Relaxed structures: Ti3Ga

Shear strain was applied to Ti3Ga between [11-20] and [0001]. The strain is the decrease of the right angle between them, in hundredths of a radian. Only the atoms relaxed in the strained cells.

Ti3Ga (P63/mmc), +1.5% shear strain between [11-20] and [0001], relaxed in PBEsol (VASP):
{"group": "C2/c", "cell": {"a": 5.614, "b": 9.724, "c": 4.591, "beta": 90.86}, "sites": [["Ga", "4e", 0, 0.3333, 0.75], ["Ti", "4e", 0, 0.1702, 0.25], ["Ti", "8f", 0.2447, 0.4149, 0.2526]]}

Ti3Ga (P63/mmc), +3% shear strain between [11-20] and [0001], relaxed in PBEsol (VASP):
{"group": "C2/c", "cell": {"a": 5.615, "b": 9.724, "c": 4.592, "beta": 91.72}, "sites": [["Ga", "4e", 0, 0.3332, 0.75], ["Ti", "4e", 0, 0.17, 0.25], ["Ti", "8f", 0.2447, 0.415, 0.255]]}

Ti3Ga (P63/mmc), +4.5% shear strain between [11-20] and [0001], relaxed in PBEsol (VASP):
{"group": "C2/c", "cell": {"a": 5.616, "b": 9.724, "c": 4.592, "beta": 92.58}, "sites": [["Ga", "4e", 0, 0.333, 0.75], ["Ti", "4e", 0, 0.1699, 0.25], ["Ti", "8f", 0.2447, 0.4152, 0.2575]]}
